Relaxed structures: InGaSb2

The amount of Cd in InGaSb2 was varied, by putting it in place of one In atom in cells of 32 and 16 atoms. In each cell the atoms and the lattice relaxed.

Cd substituting for In in InGaSb2 (P-4m2), 12.5% Cd, relaxed in PBE (VASP):
{"group": "I-42m", "cell": {"a": 12.775, "c": 12.984}, "sites": [["Cd", "2a", 0, 0, 0], ["Ga", "16j", 0.0023, 0.2497, 0.7499], ["In", "2b", 0, 0, 0.5], ["In", "4c", 0, 0.5, 0], ["In", "8i", 0.2487, 0.2487, 0.999], ["Sb", "8i", 0.123, 0.123, 0.8669], ["Sb", "8i", 0.1252, 0.1252, 0.366], ["Sb", "16j", 0.1241, 0.374, 0.1329]]}

Cd substituting for In in InGaSb2 (P-4m2), 25% Cd, relaxed in PBE (VASP):
{"group": "I-4m2", "cell": {"a": 9.029, "c": 12.932}, "sites": [["Cd", "2a", 0, 0, 0], ["Ga", "8h", 0.2476, 0.2524, 0.25], ["In", "2b", 0, 0, 0.5], ["In", "4f", 0, 0.5, 0.0032], ["Sb", "8i", 0, 0.2455, 0.1326], ["Sb", "8i", 0, 0.2513, 0.6335]]}
